Relaxed structures: CdSnO3

In CdSnO3, every Cd atom was replaced by Mg, Cu, Zn or Pb. Each began in the structure of CdSnO3, and the atoms and the lattice relaxed within its symmetry.

MgSnO3 (Pca21), relaxed in PBEsol (VASP):
{"group": "Pca2_1", "cell": {"a": 5.238, "b": 7.828, "c": 5.361}, "sites": [["Mg", "4a", 0.0084, 0.3902, 0.031], ["O", "4a", 0.1427, 0.9227, 0.6073], ["O", "4a", 0.1524, 0.6101, 0.887], ["O", "4a", 0.2016, 0.2615, 0.756], ["Sn", "4a", 0.0013, 0.1567, 0.4687]]}

PbSnO3 (Pca21), relaxed in PBEsol (VASP):
{"group": "Pca2_1", "cell": {"a": 5.232, "b": 10.551, "c": 5.356}, "sites": [["O", "4a", 0.1482, 0.7091, 0.8871], ["O", "4a", 0.1537, 0.9494, 0.6165], ["O", "4a", 0.1953, 0.1979, 0.7611], ["Pb", "4a", 0.0246, 0.3542, 0.0218], ["Sn", "4a", 0.001, 0.1165, 0.4634]]}

MgSnO3 (Pca21), held on the lattice of CdSnO3, relaxed in PBEsol (VASP):
{"group": "Pca2_1", "cell": {"a": 5.41, "b": 8.368, "c": 5.501}, "sites": [["Mg", "4a", 0.004, 0.3879, 0.0232], ["O", "4a", 0.1426, 0.6151, 0.8923], ["O", "4a", 0.1525, 0.9277, 0.6127], ["O", "4a", 0.2032, 0.2571, 0.7541], ["Sn", "4a", 0.0037, 0.1558, 0.4677]]}
